Relaxed structures: MoRh2Zn

One point defect at a time was put into MoRh2Zn: Mo-on-Zn antisite; Rh-on-Zn antisite; Zn-on-Mo antisite. The perfect cell has 32 atoms. Its lattice was held, and the atoms relaxed.

MoRh2Zn (P4/mmm), relaxed in PBEsol (VASP):
{"group": "P4/mmm", "cell": {"a": 2.793, "c": 7.056}, "sites": [["Mo", "1a", 0, 0, 0], ["Rh", "2h", 0.5, 0.5, 0.2556], ["Zn", "1b", 0, 0, 0.5]]}

A neutral Mo-on-Zn antisite in MoRh2Zn (P4/mmm), 32-atom cell, relaxed in PBEsol (VASP):
{"group": "I4/mmm", "cell": {"a": 7.899, "c": 14.112}, "sites": [["Mo", "2a", 0, 0, 0], ["Mo", "4d", 0, 0.5, 0.25], ["Mo", "4e", 0, 0, 0.2509], ["Mo", "8f", 0.25, 0.25, 0.25], ["Rh", "16n", 0, 0.249, 0.1194], ["Rh", "16n", 0, 0.2514, 0.3769], ["Zn", "2b", 0, 0, 0.5], ["Zn", "4c", 0, 0.5, 0], ["Zn", "8h", 0.2468, 0.2468, 0.5]]}

A neutral Rh-on-Zn antisite in MoRh2Zn (P4/mmm), 32-atom cell, relaxed in PBEsol (VASP):
{"group": "I4/mmm", "cell": {"a": 7.899, "c": 14.112}, "sites": [["Mo", "4d", 0, 0.5, 0.25], ["Mo", "4e", 0, 0, 0.2547], ["Mo", "8f", 0.25, 0.25, 0.25], ["Rh", "2a", 0, 0, 0], ["Rh", "16n", 0, 0.2473, 0.1238], ["Rh", "16n", 0, 0.2516, 0.3785], ["Zn", "2b", 0, 0, 0.5], ["Zn", "4c", 0, 0.5, 0], ["Zn", "8h", 0.2463, 0.2463, 0]]}

A neutral Zn-on-Mo antisite in MoRh2Zn (P4/mmm), 32-atom cell, relaxed in PBEsol (VASP):
{"group": "I4/mmm", "cell": {"a": 7.899, "c": 14.112}, "sites": [["Mo", "2b", 0, 0, 0.5], ["Mo", "4c", 0, 0.5, 0], ["Mo", "8h", 0.2459, 0.2459, 0.5], ["Rh", "16n", 0, 0.2486, 0.1258], ["Rh", "16n", 0, 0.2496, 0.3722], ["Zn", "2a", 0, 0, 0], ["Zn", "4d", 0, 0.5, 0.25], ["Zn", "4e", 0, 0, 0.249], ["Zn", "8f", 0.25, 0.25, 0.25]]}
